Relaxed structures: ZrSnSe4

Biaxial strain was applied to a sheet of ZrSnSe4 in its plane. Positive strain is tensile. Only the atoms relaxed in the strained cells.

A sheet of ZrSnSe4, -1.6% biaxial strain in its plane, relaxed in LDA (VASP):
6
Lattice="3.6219 0 0 0 6.5428 0 0 0 16.1932" pbc="T T F"
Se 1.811 1.121 6.492
Se 0 4.326 6.478
Sn 0 0 8.097
Zr 1.811 3.271 8.097
Se 0 2.217 9.715
Se 1.811 5.421 9.702

A sheet of ZrSnSe4, -0.8% biaxial strain in its plane, relaxed in LDA (VASP):
6
Lattice="3.6513 0 0 0 6.596 0 0 0 16.1932" pbc="T T F"
Se 1.826 1.13 6.505
Se 0 4.36 6.491
Sn 0 0 8.097
Zr 1.826 3.298 8.097
Se 0 2.236 9.702
Se 1.826 5.466 9.688

A sheet of ZrSnSe4, +0.8% biaxial strain in its plane, relaxed in LDA (VASP):
6
Lattice="3.7102 0 0 0 6.7024 0 0 0 16.1932" pbc="T T F"
Se 1.855 1.148 6.531
Se 0 4.428 6.519
Sn 0 0 8.097
Zr 1.855 3.351 8.097
Se 0 2.275 9.674
Se 1.855 5.554 9.662

A sheet of ZrSnSe4, +1.6% biaxial strain in its plane, relaxed in LDA (VASP):
6
Lattice="3.7397 0 0 0 6.7556 0 0 0 16.1932" pbc="T T F"
Se 1.87 1.157 6.545
Se 0 4.461 6.533
Sn 0 0 8.097
Zr 1.87 3.378 8.097
Se 1.87 5.598 9.649
Se 0 2.294 9.66
